Relaxed structures: ThFe3

The amount of Hf in ThFe3 was varied, by putting it in place of one Th atom (16-fold site) in cells of 36 and 24 atoms. In each cell the atoms and the lattice relaxed.

ThFe3 (R-3m), spin-polarized, relaxed in r2SCAN:
{"group": "R-3m", "cell": {"a": 5.194, "c": 25.248}, "sites": [["Fe", "3b", 0, 0, 0.5], ["Fe", "6c", 0, 0, 0.3323], ["Fe", "18h", 0.0048, 0.5024, 0.0808], ["Th", "3a", 0, 0, 0], ["Th", "6c", 0, 0, 0.1416]]}

Hf substituting for Th (16-fold site) in ThFe3 (R-3m), 11.1% Hf, spin-polarized, relaxed in r2SCAN:
36
Lattice="0 2.9846 -8.3565 7.7531 -4.4774 -0.0002 -7.7531 -4.4774 -0.0002" pbc="T T T"
Th 0 -5.973 -8.283
Fe -2.576 -4.47 -8.328
Fe 2.576 -4.47 -8.328
Th -2.587 -1.491 -8.35
Th 2.587 -1.491 -8.35
Fe 0 -0.013 -8.324
Fe -1.251 -3.783 -6.307
Fe 1.251 -3.783 -6.307
Fe -3.906 -3.713 -6.327
Fe 3.906 -3.713 -6.327
Fe -5.237 -1.499 -6.3
Fe 0 -1.534 -6.331
Fe 5.237 -1.499 -6.3
Fe -1.263 0.803 -6.296
Fe 1.263 0.803 -6.296
Hf 0 -5.973 -4.825
Th -2.581 -1.492 -4.82
Th 2.581 -1.492 -4.82
Fe -5.222 -2.957 -4.203
Fe 0 -3.044 -4.205
Fe 5.222 -2.957 -4.203
Th -2.578 -4.481 -3.557
Th 2.578 -4.481 -3.557
Th 0 0.008 -3.524
Fe -1.294 -6.712 -2.087
Fe 1.294 -6.712 -2.087
Fe 0 -4.479 -2.089
Fe -5.175 -4.452 -2.025
Fe 5.175 -4.452 -2.025
Fe -1.276 -2.264 -2.027
Fe 1.276 -2.264 -2.027
Fe -3.902 -2.241 -2.029
Fe 3.902 -2.241 -2.029
Fe 0 -5.966 -0.05
Fe -2.589 -1.494 -0.01
Fe 2.589 -1.494 -0.01

Hf substituting for Th (16-fold site) in ThFe3 (R-3m), 11.1% Hf, spin-polarized, relaxed in PBEsol:
36
Lattice="0 2.899 -8.1436 7.5351 -4.3497 -0.0004 -7.5351 -4.3497 -0.0004" pbc="T T T"
Th 0 -5.795 -8.091
Fe -2.507 -4.345 -8.116
Fe 2.507 -4.345 -8.116
Fe 0 -0.002 -8.113
Fe -3.791 -3.612 -6.151
Fe 3.791 -3.612 -6.151
Fe -1.224 -3.687 -6.127
Fe 1.224 -3.687 -6.127
Fe 0 -1.482 -6.145
Fe -5.092 -1.444 -6.128
Fe 5.092 -1.444 -6.128
Fe -1.213 0.78 -6.124
Fe 1.213 0.78 -6.124
Hf 0 -5.805 -4.692
Th -2.507 -1.448 -4.721
Th 2.507 -1.448 -4.721
Fe 0 -2.984 -4.087
Fe -5.096 -2.86 -4.088
Fe 5.096 -2.86 -4.088
Th -2.518 -4.348 -3.456
Th 2.518 -4.348 -3.456
Th 0 -0.009 -3.422
Fe -1.238 -6.51 -2.044
Fe 1.238 -6.51 -2.044
Fe 0 -4.373 -2.045
Fe -5.027 -4.336 -1.994
Fe 5.027 -4.336 -1.994
Fe -3.784 -2.174 -1.996
Fe -1.251 -2.196 -1.994
Fe 1.251 -2.196 -1.994
Fe 3.784 -2.174 -1.996
Fe 0 -5.793 -0.028
Th -2.508 -4.351 -0.002
Th 2.508 -4.351 -0.002
Fe -2.514 -1.45 -0.012
Fe 2.514 -1.45 -0.012

Hf substituting for Th (16-fold site) in ThFe3 (R-3m), 16.7% Hf, spin-polarized, relaxed in r2SCAN:
24
Lattice="5.1457 0 0 -2.5728 -4.4563 0 0 -2.9709 -16.7312" pbc="T T T"
Fe 0 -5.942 -16.664
Fe 2.573 -4.456 -16.712
Th 0 -2.971 -16.615
Fe -1.289 -5.198 -14.627
Fe 1.289 -5.198 -14.627
Fe 2.573 -2.974 -14.627
Hf 0 -2.971 -13.211
Fe 2.573 -4.456 -12.604
Th 0 -5.942 -11.939
Fe 2.573 -5.935 -10.486
Fe 1.293 -3.717 -10.486
Fe 3.853 -3.717 -10.486
Th 0 -5.942 -8.382
Fe 2.573 -4.456 -8.397
Fe 0 -2.971 -8.446
Fe -1.27 -3.704 -6.361
Fe 1.27 -3.704 -6.361
Fe 0 -1.505 -6.361
Th 2.573 -1.485 -4.815
Fe 0 -2.971 -4.166
Th 2.573 -4.456 -3.507
Fe 0 -4.439 -1.996
Fe 1.272 -2.237 -1.996
Fe 3.874 -2.237 -1.996

Hf substituting for Th (16-fold site) in ThFe3 (R-3m), 16.7% Hf, spin-polarized, relaxed in PBEsol:
24
Lattice="5.0061 0 0 -2.503 -4.3354 0 0 -2.8903 -16.2789" pbc="T T T"
Fe 0 -5.781 -16.199
Fe 2.503 -4.335 -16.235
Th 0 -2.89 -16.184
Fe -1.25 -5.059 -14.207
Fe 1.25 -5.059 -14.207
Fe 2.503 -2.888 -14.207
Hf 0 -2.89 -12.856
Fe 2.503 -4.335 -12.242
Th 0 -5.781 -11.616
Fe 2.503 -5.789 -10.226
Fe 1.244 -3.609 -10.226
Fe 3.762 -3.609 -10.226
Th 0 -5.781 -8.186
Fe 2.503 -4.335 -8.167
Fe 0 -2.89 -8.215
Fe -1.247 -3.61 -6.179
Fe 1.247 -3.61 -6.179
Fe 0 -1.451 -6.179
Th 2.503 -1.445 -4.71
Fe 0 -2.89 -4.067
Th 2.503 -4.335 -3.402
Fe 0 -4.331 -1.951
Fe 1.248 -2.17 -1.951
Fe 3.759 -2.17 -1.951
